Relaxed structures: Mn3Si

In Mn3Si, one Si atom in 8 was replaced by Cr or Pd. All runs used one cell of 32 atoms, in which the atoms and the lattice relaxed.

Cr substituting for Si in Mn3Si (Fm-3m), 1 in 8, spin-polarized, relaxed in r2SCAN (VASP) (doubtful):
{"group": "Fm-3m", "cell": {"a": 11.922}, "sites": [["Cr", "4b", 0, 0, 0.5], ["Mn", "8c", 0.25, 0.25, 0.25], ["Mn", "24e", 0, 0, 0.2462], ["Mn", "32f", 0.1274, 0.1274, 0.3726], ["Mn", "32f", 0.1274, 0.1274, 0.1274], ["Si", "4a", 0, 0, 0], ["Si", "24d", 0, 0.25, 0.25]]}

Cr substituting for Si in Mn3Si (Fm-3m), 1 in 8, spin-polarized, relaxed in PBEsol (GPAW) (doubtful):
{"group": "Fm-3m", "cell": {"a": 11.141}, "sites": [["Cr", "4b", 0, 0, 0.5], ["Mn", "8c", 0.25, 0.25, 0.25], ["Mn", "24e", 0, 0, 0.2504], ["Mn", "32f", 0.1241, 0.1241, 0.3759], ["Mn", "32f", 0.1255, 0.1255, 0.1255], ["Si", "4a", 0, 0, 0], ["Si", "24d", 0, 0.25, 0.25]]}

Pd substituting for Si in Mn3Si (Fm-3m), 1 in 8, spin-polarized, relaxed in r2SCAN (VASP):
{"group": "Fm-3m", "cell": {"a": 11.96}, "sites": [["Mn", "8c", 0.25, 0.25, 0.25], ["Mn", "24e", 0, 0, 0.2472], ["Mn", "32f", 0.1269, 0.1269, 0.1269], ["Mn", "32f", 0.1286, 0.1286, 0.3714], ["Pd", "4b", 0, 0, 0.5], ["Si", "4a", 0, 0, 0], ["Si", "24d", 0, 0.25, 0.25]]}

Pd substituting for Si in Mn3Si (Fm-3m), 1 in 8, spin-polarized, relaxed in PBEsol (GPAW) (doubtful):
{"group": "Fm-3m", "cell": {"a": 11.224}, "sites": [["Mn", "8c", 0.25, 0.25, 0.25], ["Mn", "24e", 0, 0, 0.2573], ["Mn", "32f", 0.1229, 0.1229, 0.1229], ["Mn", "32f", 0.1304, 0.1304, 0.3696], ["Pd", "4b", 0, 0, 0.5], ["Si", "4a", 0, 0, 0], ["Si", "24d", 0, 0.25, 0.25]]}
